Relaxed structures: BAs

Hydrostatic pressure was applied to BAs. The atoms and the lattice relaxed at each pressure.

BAs (F-43m), at 2.5 GPa, relaxed in PBEsol (Quantum ESPRESSO):
{"group": "F-43m", "cell": {"a": 4.753}, "sites": [["As", "4a", 0, 0, 0], ["B", "4c", 0.25, 0.25, 0.25]]}

BAs (F-43m), at 2.5 GPa, relaxed in PBE (ABINIT):
{"group": "F-43m", "cell": {"a": 4.782}, "sites": [["As", "4a", 0, 0, 0], ["B", "4c", 0.25, 0.25, 0.25]]}

BAs (F-43m), at 5 GPa, relaxed in PBEsol (Quantum ESPRESSO):
{"group": "F-43m", "cell": {"a": 4.728}, "sites": [["As", "4a", 0, 0, 0], ["B", "4c", 0.25, 0.25, 0.25]]}

BAs (F-43m), at 5 GPa, relaxed in PBE (ABINIT):
{"group": "F-43m", "cell": {"a": 4.754}, "sites": [["As", "4a", 0, 0, 0], ["B", "4c", 0.25, 0.25, 0.25]]}

BAs (F-43m), at 7.5 GPa, relaxed in PBEsol (Quantum ESPRESSO):
{"group": "F-43m", "cell": {"a": 4.704}, "sites": [["As", "4a", 0, 0, 0], ["B", "4c", 0.25, 0.25, 0.25]]}

BAs (F-43m), at 7.5 GPa, relaxed in PBE (ABINIT):
{"group": "F-43m", "cell": {"a": 4.729}, "sites": [["As", "4a", 0, 0, 0], ["B", "4c", 0.25, 0.25, 0.25]]}

BAs (F-43m), at 10 GPa, relaxed in PBEsol (Quantum ESPRESSO):
{"group": "F-43m", "cell": {"a": 4.682}, "sites": [["As", "4a", 0, 0, 0], ["B", "4c", 0.25, 0.25, 0.25]]}

BAs (F-43m), at 10 GPa, relaxed in PBE (ABINIT):
{"group": "F-43m", "cell": {"a": 4.705}, "sites": [["As", "4a", 0, 0, 0], ["B", "4c", 0.25, 0.25, 0.25]]}
